Relaxed structures: Au3Sn

In Au3Sn, every Au atom was replaced by Cu, Ge or Ag. Each began in the structure of Au3Sn, and the atoms and the lattice relaxed within its symmetry.

Au3Sn (P-6m2), unstable to distortion according to a learned potential, relaxed in LDA (Quantum ESPRESSO):
{"group": "P-6m2", "cell": {"a": 2.995, "c": 9.42}, "sites": [["Au", "1b", 0, 0, 0.5], ["Au", "2i", "2/3", "1/3", 0.2616], ["Sn", "1a", 0, 0, 0]]}

Cu3Sn (P-6m2), unstable to distortion according to a learned potential, relaxed in LDA (Quantum ESPRESSO):
{"group": "P-6m2", "cell": {"a": 2.926, "c": 7.806}, "sites": [["Cu", "1b", 0, 0, 0.5], ["Cu", "2i", "2/3", "1/3", 0.2751], ["Sn", "1a", 0, 0, 0]]}

Ge3Sn (P-6m2), unstable to distortion according to a learned potential, relaxed in LDA (Quantum ESPRESSO) (doubtful):
{"group": "P-6m2", "cell": {"a": 3.106, "c": 9.564}, "sites": [["Ge", "1b", 0, 0, 0.5], ["Ge", "2i", "2/3", "1/3", 0.2697], ["Sn", "1a", 0, 0, 0]]}

Ag3Sn (P-6m2), relaxed in LDA (Quantum ESPRESSO):
{"group": "P-6m2", "cell": {"a": 2.993, "c": 9.252}, "sites": [["Ag", "1b", 0, 0, 0.5], ["Ag", "2i", "2/3", "1/3", 0.2624], ["Sn", "1a", 0, 0, 0]]}

Cu3Sn (P-6m2), held on the lattice of Au3Sn, relaxed in LDA (Quantum ESPRESSO):
{"group": "P-6m2", "cell": {"a": 2.995, "c": 9.42}, "sites": [["Cu", "1b", 0, 0, 0.5], ["Cu", "2i", "2/3", "1/3", 0.3066], ["Sn", "1a", 0, 0, 0]]}
